Relaxed structures: Sc2Si2O7

In Sc2Si2O7, one Sc atom in 8 was replaced by Se or Er. All runs used one cell of 44 atoms, in which the atoms and the lattice relaxed.

Se substituting for Sc in Sc2Si2O7 (C2/m), 1 in 8, spin-polarized, relaxed in PBEsol:
{"group": "C2", "cell": {"a": 12.594, "b": 8.499, "c": 10.106, "beta": 110.38}, "sites": [["O", "4c", 0.0078, 0.7422, 0.3781], ["O", "4c", 0.0128, 0.2489, 0.8729], ["O", "4c", 0.0563, 0.9007, 0.1702], ["O", "4c", 0.0613, 0.0988, 0.6647], ["O", "4c", 0.0655, 0.5853, 0.1716], ["O", "4c", 0.0798, 0.4185, 0.6812], ["O", "4c", 0.1148, 0.3009, 0.3903], ["O", "4c", 0.1286, 0.7293, 0.8764], ["O", "4c", 0.1776, 0.0823, 0.069], ["O", "4c", 0.1816, 0.9094, 0.5767], ["O", "4c", 0.1854, 0.4001, 0.0818], ["O", "4c", 0.2245, 0.6007, 0.608], ["O", "4c", 0.2276, 0.7461, 0.3712], ["O", "4c", 0.2314, 0.244, 0.8706], ["Sc", "2a", 0, 0.0556, 0], ["Sc", "2a", 0, 0.4352, 0], ["Sc", "2b", 0, 0.9433, 0.5], ["Sc", "4c", 0.2396, 0.9381, 0.2453], ["Sc", "4c", 0.2491, 0.5575, 0.2516], ["Se", "2b", 0, 0.5551, 0.5], ["Si", "4c", 0.0054, 0.7388, 0.2125], ["Si", "4c", 0.014, 0.2614, 0.7118], ["Si", "4c", 0.237, 0.2414, 0.0346], ["Si", "4c", 0.2492, 0.2608, 0.4594]]}

Er substituting for Sc in Sc2Si2O7 (C2/m), 1 in 8, spin-polarized, relaxed in PBEsol:
{"group": "C2", "cell": {"a": 12.529, "b": 8.52, "c": 10.217, "beta": 110.82}, "sites": [["Er", "2b", 0, 0.5499, 0.5], ["O", "4c", 0.0137, 0.2469, 0.8767], ["O", "4c", 0.0201, 0.7542, 0.3785], ["O", "4c", 0.0627, 0.9055, 0.1675], ["O", "4c", 0.064, 0.5895, 0.1711], ["O", "4c", 0.0645, 0.0916, 0.6711], ["O", "4c", 0.0784, 0.4082, 0.6884], ["O", "4c", 0.1175, 0.2767, 0.3861], ["O", "4c", 0.1263, 0.7469, 0.8693], ["O", "4c", 0.1825, 0.0887, 0.0756], ["O", "4c", 0.1835, 0.4052, 0.0781], ["O", "4c", 0.1854, 0.9086, 0.5798], ["O", "4c", 0.1995, 0.5944, 0.5887], ["O", "4c", 0.2315, 0.748, 0.3706], ["O", "4c", 0.2363, 0.2443, 0.8753], ["Sc", "2a", 0, 0.0579, 0], ["Sc", "2a", 0, 0.4384, 0], ["Sc", "2b", 0, 0.9407, 0.5], ["Sc", "4c", 0.2447, 0.9385, 0.2451], ["Sc", "4c", 0.2489, 0.5579, 0.2492], ["Si", "4c", 0.0101, 0.7485, 0.2144], ["Si", "4c", 0.0146, 0.2516, 0.7175], ["Si", "4c", 0.2393, 0.247, 0.0365], ["Si", "4c", 0.2446, 0.7544, 0.5363]]}
